Relaxed structures: GeTiO3

In GeTiO3, every Ti atom was replaced by Sn or Hf. Each began in the structure of GeTiO3, and the atoms and the lattice relaxed within its symmetry.

GeSnO3 (Pm-3m), unstable to distortion according to a learned potential, relaxed in PBE (Quantum ESPRESSO):
{"group": "Pm-3m", "cell": {"a": 4.047}, "sites": [["Ge", "1a", 0, 0, 0], ["O", "3c", 0, 0.5, 0.5], ["Sn", "1b", 0.5, 0.5, 0.5]]}

GeHfO3 (Pm-3m), unstable to distortion according to a learned potential, relaxed in PBE (Quantum ESPRESSO):
{"group": "Pm-3m", "cell": {"a": 4.097}, "sites": [["Ge", "1a", 0, 0, 0], ["Hf", "1b", 0.5, 0.5, 0.5], ["O", "3c", 0, 0.5, 0.5]]}

GeHfO3 (Pm-3m), held on the lattice of GeTiO3, relaxed in PBE (Quantum ESPRESSO):
{"group": "Pm-3m", "cell": {"a": 3.878}, "sites": [["Ge", "1a", 0, 0, 0], ["Hf", "1b", 0.5, 0.5, 0.5], ["O", "3c", 0, 0.5, 0.5]]}
